Au3AlSbBi (P21/m)

Au3AlSbBi was built from Au3InSbBi (P21/m) by replacing In by Al.

How was it computed?
The geometry is from PBEsol (VASP, 450 eV cutoff) under symmetry constraints. Single-point runs followed with the hybrid HSE06 (VASP). Values from the machine-learned potential MACE-MPA-0 follow a separate relaxation.

Computing times, on virtual CPUs of a shared Intel Xeon server
Method | k-points | One run
PBEsol (VASP) | 4×7×4 | not given
r2SCAN (GPAW) | 4×7×4 | 6.4 min on 8 CPUs
rMS-RPBEl (VASP) | 4×7×4 | not given
HSE06 (VASP) | 4×8×4 | not given
MACE-MPA-0 | n/a | under 1 s on 1 CPU
One run is the wall time to compute the 12-atom cell from scratch, at fixed geometry with those k-points, plus any analysis of its bands, orbitals and charges, which differs between methods. HSE06 (VASP) takes its exact exchange from every second k-point along each axis.

HSE06 tends to make a metal's bands too wide and its moments too large, so a GGA is often nearer to measurement. The density of states is a broadened average over interpolated bands, and can be 20% or more from the value at the Fermi level itself.

Where are the atoms?
Monoclinic, P21/m (No. 11), with a = 7.008 Å, b = 4.163 Å, c = 8.933 Å, β = 98.8°
Al 2e (0.171, 1/4, 0.450)
Sb 2e (0.334, 3/4, 0.119)
Au 2e (0.011, 1/4, 0.691), 2e (0.077, 1/4, 0.100), 2e (0.615, 1/4, 0.556)
Bi 2e (0.694, 1/4, 0.236)

What is known of its stability?
At 0 K, MACE-MPA-0 finds no imaginary vibration in a supercell of 24 atoms.

What does the calculation predict?
Method | Formation energy (eV/atom) | Volume per atom (Å³) | Bulk modulus (GPa) | Density of states within 0.4 eV of E_F (states/eV per atom)
PBEsol | −0.137 | 21.46 | n/a | 0.37
HSE06 | n/a | n/a | n/a | 0.28
MACE-MPA-0 | −0.131 | 22.65 | 52 | n/a

It has no band gap in PBEsol. It has none in HSE06 either.